Relaxed structures: Ni2ZnAl2

One point defect at a time was put into Ni2ZnAl2: Al-on-Ni antisite; Ni-on-Zn antisite. The perfect cell has 30 atoms. Its lattice was held, and the atoms relaxed.

A neutral Al-on-Ni antisite in Ni2ZnAl2 (P4/mbm), 30-atom cell, relaxed in r2SCAN (our DFT code):
{"group": "Amm2", "cell": {"a": 8.608, "b": 9.42, "c": 9.42}, "sites": [["Al", "2a", 0, 0, 0.6348], ["Al", "2b", 0.5, 0, 0.1639], ["Al", "2b", 0.5, 0, 0.8202], ["Al", "4c", 0.1713, 0, 0.8637], ["Al", "4c", 0.1739, 0, 0.1564], ["Al", "4e", 0.5, 0.1429, 0.5173], ["Al", "8f", 0.1756, 0.1706, 0.4832], ["Ni", "2a", 0, 0, 0.3663], ["Ni", "4c", 0.2912, 0, 0.6404], ["Ni", "4c", 0.3334, 0, 0.363], ["Ni", "4d", 0, 0.1399, 0.008], ["Ni", "8f", 0.3523, 0.1397, 0.9979], ["Zn", "4d", 0, 0.2451, 0.2516], ["Zn", "8f", 0.3368, 0.2493, 0.7474]]}

A neutral Al-on-Ni antisite in Ni2ZnAl2 (P4/mbm), 30-atom cell, relaxed in PBEsol (our DFT code):
{"group": "Amm2", "cell": {"a": 8.629, "b": 9.396, "c": 9.396}, "sites": [["Al", "2a", 0, 0, 0.6348], ["Al", "2b", 0.5, 0, 0.1659], ["Al", "2b", 0.5, 0, 0.8193], ["Al", "4c", 0.1722, 0, 0.8633], ["Al", "4c", 0.1739, 0, 0.1569], ["Al", "4e", 0.5, 0.1433, 0.5164], ["Al", "8f", 0.1757, 0.1721, 0.4831], ["Ni", "2a", 0, 0, 0.3672], ["Ni", "4c", 0.2918, 0, 0.6396], ["Ni", "4c", 0.3321, 0, 0.3636], ["Ni", "4d", 0, 0.139, 0.0077], ["Ni", "8f", 0.3533, 0.139, 0.9983], ["Zn", "4d", 0, 0.2448, 0.2514], ["Zn", "8f", 0.3367, 0.249, 0.7474]]}

A neutral Al-on-Ni antisite in Ni2ZnAl2 (P4/mbm), 30-atom cell, relaxed in SG4 (VASP):
{"group": "Amm2", "cell": {"a": 8.626, "b": 9.407, "c": 9.407}, "sites": [["Al", "2a", 0, 0, 0.6345], ["Al", "2b", 0.5, 0, 0.166], ["Al", "2b", 0.5, 0, 0.8193], ["Al", "4c", 0.172, 0, 0.8629], ["Al", "4c", 0.1737, 0, 0.157], ["Al", "4e", 0.5, 0.1435, 0.516], ["Al", "8f", 0.1754, 0.1721, 0.4834], ["Ni", "2a", 0, 0, 0.3672], ["Ni", "4c", 0.2922, 0, 0.6394], ["Ni", "4c", 0.3319, 0, 0.3638], ["Ni", "4d", 0, 0.1387, 0.0076], ["Ni", "8f", 0.353, 0.1387, 0.9983], ["Zn", "4d", 0, 0.2452, 0.2515], ["Zn", "8f", 0.3367, 0.2491, 0.7475]]}

A neutral Ni-on-Zn antisite in Ni2ZnAl2 (P4/mbm), 30-atom cell, relaxed in r2SCAN (our DFT code):
{"group": "P4/m", "cell": {"a": 6.661, "c": 8.608}, "sites": [["Al", "4k", 0.1466, 0.3405, 0.5], ["Al", "8l", 0.1412, 0.3325, 0.1628], ["Ni", "1a", 0, 0, 0], ["Ni", "4j", 0.1515, 0.6323, 0], ["Ni", "8l", 0.1484, 0.6366, 0.3319], ["Zn", "1c", 0.5, 0.5, 0], ["Zn", "2g", 0, 0, 0.3182], ["Zn", "2h", 0.5, 0.5, 0.3283]]}

A neutral Ni-on-Zn antisite in Ni2ZnAl2 (P4/mbm), 30-atom cell, relaxed in PBEsol (our DFT code):
{"group": "P4/m", "cell": {"a": 6.644, "c": 8.629}, "sites": [["Al", "4k", 0.1481, 0.3396, 0.5], ["Al", "8l", 0.1423, 0.3311, 0.1628], ["Ni", "1a", 0, 0, 0], ["Ni", "4j", 0.1504, 0.6313, 0], ["Ni", "8l", 0.1473, 0.6356, 0.3316], ["Zn", "1c", 0.5, 0.5, 0], ["Zn", "2g", 0, 0, 0.3199], ["Zn", "2h", 0.5, 0.5, 0.3283]]}

A neutral Ni-on-Zn antisite in Ni2ZnAl2 (P4/mbm), 30-atom cell, relaxed in SG4 (VASP):
{"group": "P4/m", "cell": {"a": 6.651, "c": 8.626}, "sites": [["Al", "4k", 0.1484, 0.3395, 0.5], ["Al", "8l", 0.1427, 0.331, 0.1628], ["Ni", "1a", 0, 0, 0], ["Ni", "4j", 0.15, 0.6312, 0], ["Ni", "8l", 0.147, 0.6354, 0.3315], ["Zn", "1c", 0.5, 0.5, 0], ["Zn", "2g", 0, 0, 0.3207], ["Zn", "2h", 0.5, 0.5, 0.3283]]}
